Relaxed structures: Cu2CdSiS4

In Cu2CdSiS4, one S atom in 16 (site 2 of 3) was replaced by C, Ge or Sn. All runs used one cell of 32 atoms, in which the atoms and the lattice relaxed.

Cu2CdSiS4 (Pmn21), relaxed in LDA (CP2K):
{"group": "Pmn2_1", "cell": {"a": 7.487, "b": 6.341, "c": 6.157}, "sites": [["Cd", "2a", 0, 0.3485, 0.4978], ["Cu", "4b", 0.2482, 0.1751, 0.0003], ["S", "2a", 0, 0.3549, 0.9049], ["S", "2a", 0, 0.7115, 0.3386], ["S", "4b", 0.2254, 0.8438, 0.8632], ["Si", "2a", 0, 0.6807, 0.993]]}

C substituting for S (site 2 of 3) in Cu2CdSiS4 (Pmn21), 1 in 16, relaxed in r2SCAN (our DFT code):
32
Lattice="0 6.4656 6.2041 0 -6.4937 6.2328 7.4301 -0.0141 6.2185" pbc="T T T"
Cd 0 -2.274 3.114
Cu 1.302 1.336 3.079
S 2.046 -1.053 3.96
C 0 1.936 4.317
Si 0 2.022 6.116
Cu 1.822 -1.16 6.23
Cu 5.611 -1.16 6.197
Cd 3.691 2.228 6.202
Si 0 -4.406 6.26
S 0 4.082 6.819
S 0 -2.379 6.916
S 1.667 0.996 7.041
S 5.757 0.991 7.044
S 1.673 -5.489 7.059
S 3.723 -1.933 7.234
Cu 1.968 1.15 9.325
Cu 6.128 1.322 9.298
Si 3.685 -2.078 9.37
Si 3.745 4.401 9.356
Cd 0 -2.539 9.559
S 3.505 -4.189 9.886
S 3.925 2.29 9.871
S 2.009 -1.016 10.143
S 5.421 5.463 10.128
S 5.385 -1.067 10.178
S 0 1.869 10.333
Cu 1.819 -1.174 12.416
Cu 5.608 -1.174 12.448
Cd 3.739 2.214 12.42
S 5.763 0.982 13.26
S 3.707 -1.947 13.452
Cu 5.462 1.136 15.543

C substituting for S (site 2 of 3) in Cu2CdSiS4 (Pmn21), 1 in 16, relaxed in PBEsol (our DFT code):
32
Lattice="0 6.4015 6.1624 0 -6.4262 6.1878 7.3578 -0.0124 6.1751" pbc="T T T"
Cd 0 -2.243 3.093
Cu 1.32 1.285 3.065
S 2.008 -0.992 3.935
C 0 1.894 4.277
Cu 5.557 -1.14 6.148
Si 0 2.004 6.075
Si 0 -4.35 6.222
Cu 1.809 -1.137 6.179
Cd 3.652 2.21 6.153
S 0 4.068 6.776
S 0 -2.315 6.869
S 1.673 -5.441 7.018
S 1.663 0.977 7.015
S 5.685 0.972 7.005
S 3.689 -1.903 7.163
Cu 6.038 1.273 9.24
Si 3.655 -2.055 9.306
Cu 1.942 1.135 9.27
Si 3.703 4.359 9.294
Cd 0 -2.549 9.46
S 3.48 -4.169 9.818
S 3.877 2.244 9.805
S 1.964 -1.004 10.077
S 5.35 -1.005 10.11
S 5.394 5.409 10.065
S 0 1.856 10.245
Cu 1.801 -1.152 12.324
Cd 3.706 2.198 12.328
Cu 5.549 -1.149 12.354
S 5.694 0.965 13.19
S 3.669 -1.916 13.338
Cu 5.415 1.122 15.445

C substituting for S (site 2 of 3) in Cu2CdSiS4 (Pmn21), 1 in 16, relaxed in LDA (CP2K):
32
Lattice="0 6.3429 6.1283 0 -6.3693 6.1554 7.3072 -0.0132 6.1418" pbc="T T T"
Cd 0 -2.225 3.07
Cu 1.322 1.252 3.06
S 1.994 -0.966 3.918
C 0 1.855 4.265
Si 0 1.982 6.045
Cu 1.798 -1.127 6.144
Cu 5.519 -1.126 6.112
Cd 3.629 2.196 6.116
Si 0 -4.313 6.188
S 0 4.034 6.729
S 0 -2.29 6.822
S 1.657 -5.396 6.986
S 1.649 0.965 6.983
S 5.65 0.96 6.972
S 3.666 -1.871 7.129
Cu 1.924 1.12 9.218
Cu 5.985 1.238 9.201
Si 3.675 4.327 9.242
Si 3.632 -2.029 9.256
Cd 0 -2.552 9.39
S 3.844 2.226 9.745
S 3.463 -4.13 9.759
S 1.949 -0.997 10.025
S 5.358 5.359 10.011
S 5.313 -0.979 10.06
S 0 1.829 10.194
Cu 1.788 -1.139 12.253
Cu 5.509 -1.14 12.286
Cd 3.679 2.182 12.257
S 5.658 0.952 13.124
S 3.642 -1.884 13.271
Cu 5.383 1.106 15.36

Ge substituting for S (site 2 of 3) in Cu2CdSiS4 (Pmn21), 1 in 16, relaxed in r2SCAN (our DFT code):
32
Lattice="0 6.5096 6.3264 0 -6.5004 6.317 7.5302 0.0046 6.3217" pbc="T T T"
Cu 2.026 0.987 2.988
Cd 0 -2.204 3.205
S 2.119 -1.063 4.056
Ge 0 1.712 4.063
Si 0 -4.354 6.322
Cu 5.699 -1.154 6.291
Cu 1.891 -1.078 6.36
Si 0 2.08 6.392
Cd 3.712 2.305 6.371
S 0 -2.298 6.891
S 0 4.168 7.019
S 1.7 -5.464 7.052
S 5.831 1.041 7.057
S 1.704 1.05 7.262
S 3.776 -1.882 7.392
Cu 5.505 0.991 9.309
Cd 0 -2.387 9.525
Si 3.698 -2.044 9.533
Cu 1.973 1.195 9.544
Si 3.832 4.461 9.537
S 3.644 -4.134 10.126
S 3.886 2.371 10.131
S 2.042 -0.978 10.332
S 5.488 5.527 10.337
S 5.411 -1.058 10.378
S 0 1.951 10.509
Cu 1.831 -1.149 12.613
Cu 5.64 -1.074 12.682
Cd 3.818 2.309 12.693
S 5.826 1.055 13.584
S 3.754 -1.878 13.714
Cu 5.557 1.199 15.866

Ge substituting for S (site 2 of 3) in Cu2CdSiS4 (Pmn21), 1 in 16, relaxed in PBEsol (our DFT code):
32
Lattice="0 6.4606 6.2864 0 -6.4371 6.2623 7.4626 0.0118 6.2744" pbc="T T T"
Cu 2.05 1.002 2.945
Cd 0 -2.174 3.179
S 2.082 -1.01 4.03
Ge 0 1.631 4.02
Cu 5.643 -1.141 6.242
Si 0 -4.298 6.275
Cu 1.871 -1.051 6.305
Si 0 2.073 6.338
Cd 3.671 2.299 6.334
S 0 -2.238 6.848
S 1.7 -5.427 6.992
S 5.763 1.021 7.005
S 0 4.162 6.975
S 1.699 1.036 7.226
S 3.741 -1.846 7.312
Cu 5.413 1.014 9.219
Cd 0 -2.399 9.445
Si 3.672 -2.013 9.46
Cu 1.946 1.182 9.483
Si 3.791 4.436 9.473
S 3.638 -4.104 10.06
S 3.824 2.345 10.072
S 1.995 -0.964 10.262
S 5.38 -0.998 10.305
S 5.467 5.485 10.274
S 0 1.948 10.416
Cu 1.819 -1.13 12.516
Cu 5.591 -1.039 12.58
Cd 3.792 2.31 12.608
S 5.764 1.048 13.501
S 3.722 -1.834 13.586
Cu 5.516 1.193 15.757

Sn substituting for S (site 2 of 3) in Cu2CdSiS4 (Pmn21), 1 in 16, relaxed in r2SCAN (our DFT code):
32
Lattice="0 6.5365 6.3789 0 -6.4968 6.3382 7.5732 0.0199 6.3586" pbc="T T T"
Cu 2.21 0.919 2.908
Cd 0 -2.166 3.273
Sn 0 1.673 4.013
S 2.171 -1.067 4.076
Si 0 -4.336 6.334
Cu 5.734 -1.159 6.339
Cu 1.92 -1.033 6.397
Cd 3.712 2.334 6.423
Si 0 2.123 6.521
S 0 -2.259 6.848
S 1.72 -5.452 7.04
S 5.854 1.065 7.06
S 0 4.215 7.132
S 3.787 -1.868 7.446
S 1.718 1.076 7.356
Cu 5.364 0.939 9.266
Cd 0 -2.272 9.485
Si 3.694 -2.038 9.592
Cu 1.991 1.216 9.635
Si 3.879 4.478 9.612
S 3.664 -4.125 10.193
S 3.909 2.392 10.213
S 2.053 -0.958 10.411
S 5.402 -1.047 10.434
S 5.52 5.559 10.432
S 0 1.982 10.575
Cu 1.839 -1.139 12.697
Cu 5.653 -1.013 12.755
Cd 3.861 2.354 12.782
S 5.856 1.096 13.715
S 3.786 -1.848 13.804
Cu 5.583 1.236 15.993

Sn substituting for S (site 2 of 3) in Cu2CdSiS4 (Pmn21), 1 in 16, relaxed in PBEsol (our DFT code):
32
Lattice="0 6.4952 6.3326 0 -6.4426 6.2787 7.4977 0.0263 6.3056" pbc="T T T"
Cu 2.237 0.926 2.867
Cd 0 -2.148 3.243
S 2.132 -1.023 4.046
Sn 0 1.596 3.962
Si 0 -4.286 6.29
Cu 5.673 -1.149 6.283
Cu 1.897 -1.005 6.336
Cd 3.669 2.332 6.383
Si 0 2.12 6.455
S 0 -2.202 6.799
S 1.719 -5.427 6.976
S 5.779 1.042 7.003
S 0 4.212 7.078
S 1.71 1.063 7.309
S 3.748 -1.833 7.357
Cu 5.261 0.952 9.173
Cd 0 -2.289 9.404
Si 3.659 -2.009 9.51
Si 3.839 4.46 9.537
Cu 1.966 1.208 9.563
S 3.648 -4.096 10.12
S 3.849 2.373 10.147
S 2.002 -0.941 10.33
S 5.366 -0.996 10.352
S 5.496 5.528 10.357
S 0 1.979 10.476
Cu 1.825 -1.123 12.589
Cu 5.6 -0.979 12.642
Cd 3.829 2.359 12.689
S 5.788 1.09 13.615
S 3.749 -1.807 13.662
Cu 5.531 1.234 15.869

Sn substituting for S (site 2 of 3) in Cu2CdSiS4 (Pmn21), 1 in 16, relaxed in LDA (CP2K):
32
Lattice="0 6.453 6.2933 0 -6.4054 6.2444 7.4325 0.0238 6.2688" pbc="T T T"
Cu 2.179 0.915 2.873
Cd 0 -2.169 3.21
Sn 0 1.653 3.948
S 2.104 -1.024 4.031
Cu 5.62 -1.141 6.245
Si 0 -4.272 6.255
Cu 1.882 -1.012 6.3
Cd 3.643 2.318 6.341
Si 0 2.099 6.414
S 0 -2.199 6.751
S 1.7 -5.407 6.948
S 5.732 1.022 6.973
S 0 4.179 7.018
S 3.719 -1.818 7.319
S 1.692 1.044 7.261
Cu 5.254 0.939 9.142
Cd 0 -2.242 9.342
Si 3.634 -1.999 9.457
Cu 1.955 1.2 9.496
Si 3.799 4.43 9.481
S 3.609 -4.075 10.051
S 3.824 2.355 10.076
S 5.328 -1.001 10.3
S 2.001 -0.922 10.275
S 5.432 5.507 10.3
S 0 1.936 10.418
Cu 1.812 -1.117 12.514
Cu 5.551 -0.989 12.569
Cd 3.789 2.342 12.609
S 5.741 1.067 13.53
S 3.713 -1.794 13.588
Cu 5.477 1.224 15.765
